Cu2HgGeS2Se2 (C2)

The starting structure is a calculated one from the Open Quantum Materials Database.

Structure relaxed by r2SCAN in our DFT code. Relaxed separately: the hybrid HSE06 (our DFT code), PBEsol (our DFT code) and the machine-learned potential PET-OMat-S+D3(BJ).

Computing times, on virtual CPUs of a shared AMD EPYC server
Method | k-points | One run
r2SCAN (our DFT code) | 5×5×5 | 2 min on 1 CPU
PBEsol (our DFT code) | 5×5×5 | 69 s on 1 CPU
r2SCAN+rVV10 (our DFT code) | 5×5×5 | 51 s on 1 CPU
TASK (VASP) | 5×5×5 | not given
r2SCAN0 (our DFT code) | 3×3×3 | 2.8 min on 1 CPU
HSE06 (our DFT code) | 3×3×3 | 87 s on 1 CPU
PET-OMat-S+D3(BJ) | n/a | under 1 s on 1 CPU
One run is the wall time to compute the 8-atom cell from scratch, at fixed geometry with those k-points, plus any analysis of its bands, orbitals and charges, which differs between methods. Semilocal runs correct the energies, forces and stresses of r2SCAN0 (our DFT code) and HSE06 (our DFT code) for a coarse k-mesh, and a single run's time leaves them out.

Spin-orbit coupling is left out of the properties listed below, though the crystal holds Hg. The formation energy's elemental references include the S8 molecule. The HSE06 k-mesh is coarse, which can put its gap about 0.1 eV off.

Band gap (eV): r2SCAN gives 0.06, HSE06 gives 0.83, PBEsol gives 0.00
Formation energy (eV/atom): r2SCAN gives −0.346, HSE06 gives −0.386, PBEsol gives −0.286, PET-OMat-S+D3(BJ) gives −0.276
Volume per atom (Å³): r2SCAN gives 21.49, HSE06 gives 21.76, PBEsol gives 21.04, PET-OMat-S+D3(BJ) gives 21.21
Bulk modulus (GPa): PBEsol gives 72, PET-OMat-S+D3(BJ) gives 68
Harmonic-mean electron mass (m_e): HSE06 gives 0.105
Harmonic-mean hole mass (m_e): HSE06 gives 0.25

The r2SCAN gap is so narrow that the bands may be crossed or inverted. r2SCAN0 typically makes a semiconductor's gap 0.7 eV too wide. The hybrid r2SCAN0 in our DFT code disagrees on the band gap, giving 1.74 eV.

At 0 K, r2SCAN finds no imaginary vibration at the zone centre.

Monoclinic, C2 (No. 5), with a = 12.110 Å, b = 5.641 Å, c = 5.654 Å, β = 117.1°
S 4c (0.1323, 0.232, 0.404)
Cu 4c (0.2497, 0.498, 0.720)
Ge 2b (0, 0.015, 1/2)
Se 4c (0.3603, 0.278, 0.135)
Hg 2a (0, 0.500, 0)

Cu has 2 S at 2.27 to 2.28 and 2 Se at 2.44 Å; Hg has 2 S at 2.60 and 2 Se at 2.66 Å; Ge has 2 S at 2.27 and 2 Se at 2.39 Å.